Relaxed structures: Pd2AgSn

One point defect at a time was put into Pd2AgSn: Pd interstitial; Ag interstitial; He interstitial. The perfect cell has 32 atoms. Its lattice was held, and the atoms relaxed.

A neutral Pd interstitial in Pd2AgSn (P4/mmm), 32-atom cell, relaxed in r2SCAN:
{"group": "I4/mmm", "cell": {"a": 8.001, "c": 16.866}, "sites": [["Ag", "8i", 0, 0.3132, 0], ["Ag", "8j", 0, 0.2304, 0.5], ["Pd", "2a", 0, 0, 0], ["Pd", "16m", 0.2416, 0.2416, 0.1233], ["Pd", "16n", 0, 0.2507, 0.255], ["Sn", "4e", 0, 0, 0.1494], ["Sn", "4e", 0, 0, 0.3648], ["Sn", "8g", 0, 0.5, 0.1401]]}

A neutral Pd interstitial in Pd2AgSn (P4/mmm), 32-atom cell, relaxed in PBEsol:
{"group": "I4/mmm", "cell": {"a": 7.949, "c": 16.642}, "sites": [["Ag", "8i", 0, 0.2308, 0], ["Ag", "8j", 0, 0.3125, 0.5], ["Pd", "2b", 0, 0, 0.5], ["Pd", "16m", 0.242, 0.242, 0.3767], ["Pd", "16n", 0, 0.2511, 0.245], ["Sn", "4e", 0, 0, 0.1342], ["Sn", "4e", 0, 0, 0.3504], ["Sn", "8g", 0, 0.5, 0.1391]]}

A neutral He interstitial in Pd2AgSn (P4/mmm), 32-atom cell, relaxed in r2SCAN:
{"group": "I4/mmm", "cell": {"a": 8.001, "c": 16.866}, "sites": [["Ag", "8i", 0, 0.2802, 0], ["Ag", "8j", 0, 0.2396, 0.5], ["He", "2a", 0, 0, 0], ["Pd", "16m", 0.2405, 0.2405, 0.1244], ["Pd", "16n", 0, 0.2523, 0.2549], ["Sn", "4e", 0, 0, 0.1477], ["Sn", "4e", 0, 0, 0.3652], ["Sn", "8g", 0, 0.5, 0.1362]]}

A neutral He interstitial in Pd2AgSn (P4/mmm), 32-atom cell, relaxed in PBEsol:
{"group": "I4/mmm", "cell": {"a": 7.949, "c": 16.642}, "sites": [["Ag", "8i", 0, 0.2401, 0], ["Ag", "8j", 0, 0.279, 0.5], ["He", "2b", 0, 0, 0.5], ["Pd", "16m", 0.2415, 0.2415, 0.3754], ["Pd", "16n", 0, 0.2521, 0.2455], ["Sn", "4e", 0, 0, 0.1337], ["Sn", "4e", 0, 0, 0.3542], ["Sn", "8g", 0, 0.5, 0.1354]]}
